Relaxed structures: WSTe

In WSTe, every W atom was replaced by Mo or Sn. Each began in the structure of WSTe, and the atoms and the lattice relaxed within its symmetry.

WSTe (P63mc), relaxed in r2SCAN+D3(BJ) (VASP):
{"group": "P6_3mc", "cell": {"a": 3.343, "c": 13.156}, "sites": [["S", "2b", "1/3", "2/3", 0.6272], ["Te", "2b", "1/3", "2/3", 0.8837], ["W", "2b", "1/3", "2/3", 0.2391]]}

MoSTe (P63mc), relaxed in r2SCAN+D3(BJ) (VASP):
{"group": "P6_3mc", "cell": {"a": 3.346, "c": 13.08}, "sites": [["Mo", "2b", "1/3", "2/3", 0.2389], ["S", "2b", "1/3", "2/3", 0.627], ["Te", "2b", "1/3", "2/3", 0.884]]}

SnSTe (P63mc), unstable to distortion according to a learned potential, relaxed in r2SCAN+D3(BJ) (VASP) (doubtful):
{"group": "P6_3mc", "cell": {"a": 3.745, "c": 13.002}, "sites": [["S", "2b", "1/3", "2/3", 0.6166], ["Sn", "2b", "1/3", "2/3", 0.2352], ["Te", "2b", "1/3", "2/3", 0.8982]]}

SnSTe (P63mc), unstable to distortion according to a learned potential, relaxed in PBE+D3(BJ) (VASP) (doubtful: it relaxed to a cell whose proportions differ from the given one's by over 8%):
{"group": "P6_3mc", "cell": {"a": 3.603, "c": 13.538}, "sites": [["S", "2b", "1/3", "2/3", 0.6122], ["Sn", "2b", "1/3", "2/3", 0.2294], ["Te", "2b", "1/3", "2/3", 0.9084]]}

SnSTe (P63mc), held on the lattice of WSTe, relaxed in r2SCAN+D3(BJ) (VASP):
{"group": "P6_3mc", "cell": {"a": 3.343, "c": 13.158}, "sites": [["S", "2b", "1/3", "2/3", 0.6061], ["Sn", "2b", "1/3", "2/3", 0.2302], ["Te", "2b", "1/3", "2/3", 0.9137]]}

SnSTe (P63mc), held on the lattice of WSTe, relaxed in PBE+D3(BJ) (VASP):
{"group": "P6_3mc", "cell": {"a": 3.319, "c": 12.836}, "sites": [["S", "2b", "1/3", "2/3", 0.5974], ["Sn", "2b", "1/3", "2/3", 0.2315], ["Te", "2b", "1/3", "2/3", 0.921]]}
